Relaxed structures: Cu2SnS3

Biaxial strain was applied to Cu2SnS3 in the (001) plane. Positive strain is tensile. The atoms and the rest of the lattice relaxed, so that the only stress is the imposed one.

Cu2SnS3 (Cc), -1% biaxial strain in the (001) plane, relaxed in PBE (VASP):
{"group": "Cc", "cell": {"a": 6.642, "b": 11.504, "c": 6.776, "beta": 109.37}, "sites": [["Cu", "4a", 0.4766, 0.0815, 0.4852], ["Cu", "4a", 0.4879, 0.2474, 0.9847], ["S", "4a", 0.3486, 0.408, 0.1053], ["S", "4a", 0.3544, 0.2385, 0.6253], ["S", "4a", 0.3868, 0.0845, 0.1253], ["Sn", "4a", 0.4984, 0.4076, 0.5032]]}

Cu2SnS3 (Cc), -2% biaxial strain in the (001) plane, relaxed in PBE (VASP):
{"group": "Cc", "cell": {"a": 6.575, "b": 11.387, "c": 6.814, "beta": 109.03}, "sites": [["Cu", "4a", 0.4756, 0.0817, 0.4828], ["Cu", "4a", 0.4873, 0.2475, 0.9823], ["S", "4a", 0.3488, 0.4076, 0.1073], ["S", "4a", 0.3547, 0.2383, 0.6274], ["S", "4a", 0.3882, 0.0845, 0.1273], ["Sn", "4a", 0.4981, 0.4078, 0.502]]}

Cu2SnS3 (Cc), -3% biaxial strain in the (001) plane, relaxed in PBE (VASP):
{"group": "Cc", "cell": {"a": 6.508, "b": 11.271, "c": 6.855, "beta": 108.68}, "sites": [["Cu", "4a", 0.4744, 0.0819, 0.4801], ["Cu", "4a", 0.4865, 0.2475, 0.9797], ["S", "4a", 0.3491, 0.4071, 0.1094], ["S", "4a", 0.355, 0.2381, 0.6296], ["S", "4a", 0.3899, 0.0844, 0.1294], ["Sn", "4a", 0.4978, 0.408, 0.5008]]}

Cu2SnS3 (Cc), -3% biaxial strain in the (001) plane, other dimensions held, relaxed in PBE (VASP):
{"group": "Cc", "cell": {"a": 6.508, "b": 11.271, "c": 6.717, "beta": 109.16}, "sites": [["Cu", "4a", 0.4752, 0.0815, 0.4824], ["Cu", "4a", 0.4868, 0.2487, 0.9824], ["S", "4a", 0.3479, 0.4079, 0.1069], ["S", "4a", 0.3539, 0.2374, 0.6273], ["S", "4a", 0.39, 0.0849, 0.1272], ["Sn", "4a", 0.4988, 0.4073, 0.5029]]}
